Trigonal Sn3GeS6Se2 from first principles

This crystal was modelled from Sn3PtS6Se2 (P3m1; itself made from SnS2 by substitution) by replacing Pt by Ge.

Our DFT code relaxed the cell in r2SCAN+rVV10, with our DFT code's soft PAW datasets, plane waves to 500 eV, Gaussian smearing of 0.1 eV. That geometry also served for the hybrid HSE06 (our DFT code). A copy was also relaxed with rVV10 (our DFT code).

Computing times, on virtual CPUs of a shared Intel Xeon server
Method | k-points | One run
r2SCAN+rVV10 (our DFT code) | 9×9×1 | 1.9 min on 1 CPU
rVV10 (our DFT code) | 9×9×1 | 58 s on 1 CPU
mBEEF (VASP) | 9×9×1 | not given
r2SCAN+rVV10 (VASP) | 9×9×1 | not given
HSE06 (our DFT code) | 5×5×1 | 78 s on 2 CPUs
r2SCAN0+SOC (our DFT code) | 5×5×1 | 7.5 min on 6 CPUs
One run is the wall time to compute the 12-atom cell from scratch, at fixed geometry with those k-points, plus any analysis of its bands, orbitals and charges, which differs between methods.

The formation energy's elemental references include the S8 molecule. A review of the runs doubts the band gap from r2SCAN+rVV10 (VASP), as the smearing may have much effect on the result.

Trigonal, P3m1 (No. 156), with a = 3.644 Å, c = 24.150 Å
S 1b (1/3, 2/3, 0.0013), 1b (1/3, 2/3, 0.2468), 1a (0, 0, 0.8758), 1c (2/3, 1/3, 0.6273), 1b (1/3, 2/3, 0.5054), 1b (1/3, 2/3, 0.7540)
Se 1a (0, 0, 0.3755), 1c (2/3, 1/3, 0.1174)
Sn 1c (2/3, 1/3, 0.3081), 1c (2/3, 1/3, 0.8150), 1a (0, 0, 0.5665)
Ge 1a (0, 0, 0.0567)

Property | r2SCAN+rVV10 | HSE06 | rVV10
Band gap (eV) | 0.44 | 0.89 | 0.16
Formation energy (eV/atom) | −0.474 | n/a | −0.373
Volume per atom (Å³) | 23.14 | n/a | 23.74
Bulk modulus (GPa) | n/a | n/a | 36

In r2SCAN+rVV10 the gap is indirect; the valence edge is mainly Se p; the conduction edge is mainly Ge s, S p and Se p. r2SCAN0 typically makes a semiconductor's gap 0.7 eV too wide. The hybrid r2SCAN0+SOC in our DFT code disagrees on the band gap, giving 1.55 eV.

At 0 K, r2SCAN+rVV10 finds no imaginary vibration at the zone centre.